Relaxed structures: HfNb3N4

Biaxial strain was applied to HfNb3N4 in the (10-10) plane. Positive strain is tensile. The atoms and the rest of the lattice relaxed, so that the only stress is the imposed one.

HfNb3N4 (P-6m2), -0.75% biaxial strain in the (10-10) plane, relaxed in PBEsol (VASP):
{"group": "Amm2", "cell": {"a": 10.915, "b": 2.965, "c": 5.198}, "sites": [["Hf", "2a", 0, 0, 0.9991], ["N", "4c", 0.1288, 0, 0.6666], ["N", "4c", 0.3755, 0, 0.6668], ["Nb", "2b", 0.5, 0, 0.9998], ["Nb", "4c", 0.25, 0, 0.3338]]}

HfNb3N4 (P-6m2), -1.5% biaxial strain in the (10-10) plane, relaxed in PBEsol (VASP):
{"group": "Amm2", "cell": {"a": 10.833, "b": 2.943, "c": 5.223}, "sites": [["Hf", "2a", 0, 0, 0.998], ["N", "4c", 0.1286, 0, 0.6666], ["N", "4c", 0.3755, 0, 0.6669], ["Nb", "2b", 0.5, 0, 0.9995], ["Nb", "4c", 0.25, 0, 0.3344]]}

HfNb3N4 (P-6m2), -2.25% biaxial strain in the (10-10) plane, relaxed in PBEsol (VASP):
{"group": "Amm2", "cell": {"a": 10.75, "b": 2.92, "c": 5.25}, "sites": [["Hf", "2a", 0, 0, 0.9968], ["N", "4c", 0.1285, 0, 0.6666], ["N", "4c", 0.3756, 0, 0.6671], ["Nb", "2b", 0.5, 0, 0.999], ["Nb", "4c", 0.25, 0, 0.3351]]}

HfNb3N4 (P-6m2), -2.25% biaxial strain in the (10-10) plane, other dimensions held, relaxed in PBEsol (VASP):
{"group": "Amm2", "cell": {"a": 10.75, "b": 2.92, "c": 5.175}, "sites": [["Hf", "2a", 0, 0, 0.9979], ["N", "4c", 0.1286, 0, 0.6666], ["N", "4c", 0.3755, 0, 0.6669], ["Nb", "2b", 0.5, 0, 0.9992], ["Nb", "4c", 0.25, 0, 0.3346]]}
